Crystal record: PbSnCl6 (Pmma)

This crystal was built from PbTiCl6 (Pmm2; itself made from RuCl3 by substitution) by replacing Ti by Sn.

rVV10: plane-wave DFT (our DFT code), gave the structure

Computing times, on virtual CPUs of a shared Intel Xeon (Granite Rapids) server
Method | k-points | One run
rVV10 (our DFT code) | 6×3×5 | 3.9 min on 1 CPU
r2SCAN (our DFT code) | 6×3×5 | 2.5 min on 1 CPU
HSE06 (our DFT code) | 3×2×3 | 4 min on 4 CPUs
One run is the wall time to compute the 16-atom cell from scratch, at fixed geometry with those k-points, plus any analysis of its bands, orbitals and charges, which differs between methods.

A machine-learned potential finds that this structure, once disturbed, distorts and gains at least 91 meV per atom. The density of states is a broadened average over interpolated bands, and can be 20% or more from the value at the Fermi level itself. The orbitals' densities at the program's own Fermi level add up to more than the rVV10 density of states. Two such values in three are over 10% too low, and some by half. The geometry comes from the rVV10 functional, which tends to make lattice constants too large, by up to about 3%.

Orthorhombic, Pmma (No. 51), with a = 6.859 Å, b = 10.840 Å, c = 6.247 Å
Cl 2f (1/4, 1/2, 0.147), 4k (1/4, 0.3206, 0.669), 2e (1/4, 0, 0.673), 4k (1/4, 0.1617, 0.168)
Sn 2a (0, 0, 0)
Pb 2d (0, 1/2, 1/2)

Method | Formation energy (eV/atom) | Volume per atom (Å³) | Density of states within 0.4 eV of E_F (states/eV per atom)
rVV10 | −0.947 | 29.03 | 0.60

It has no band gap in rVV10, and the states at the Fermi level are mainly Cl p. Local-orbital LDA in the program SIESTA disagrees on the volume per atom, giving 26.04 Å³.